Relaxed structures: GaAl3O6

The Al and Ga atoms of GaAl3O6 were arranged in different patterns on the sites that they share. All patterns used one cell of 20 atoms with 8 of these sites, and the atoms and the lattice relaxed.

GaAl3O6 (R-3), R-3 order with 50% unlike pairs, relaxed in PBEsol (VASP):
{"group": "R-3", "cell": {"a": 4.833, "c": 26.269}, "sites": [["Al", "6c", 0, 0, 0.1751], ["Al", "6c", 0, 0, 0.3244], ["Al", "6c", 0, 0, 0.4274], ["Ga", "6c", 0, 0, 0.0719], ["O", "18f", 0.0012, 0.3112, 0.126], ["O", "18f", 0.0118, 0.7061, 0.3746]]}

GaAl3O6 (R32), relaxed in PBEsol (VASP):
{"group": "R32", "cell": {"a": 4.834, "c": 26.266}, "sites": [["Al", "6c", 0, 0, 0.0525], ["Al", "6c", 0, 0, 0.1987], ["Al", "6c", 0, 0, 0.4498], ["Ga", "6c", 0, 0, 0.3021], ["O", "9d", 0, 0.2933, 0], ["O", "9e", 0, 0.3056, 0.5], ["O", "18f", 0.0012, 0.6898, 0.7516]]}

GaAl3O6 (R-3), R-3 order with 12% unlike pairs, relaxed in PBEsol (VASP):
{"group": "R-3", "cell": {"a": 4.83, "c": 26.291}, "sites": [["Al", "6c", 0, 0, 0.0736], ["Al", "6c", 0, 0, 0.3237], ["Al", "6c", 0, 0, 0.4242], ["Ga", "6c", 0, 0, 0.1793], ["O", "18f", 0.0004, 0.6942, 0.3744], ["O", "18f", 0.0109, 0.3094, 0.123]]}
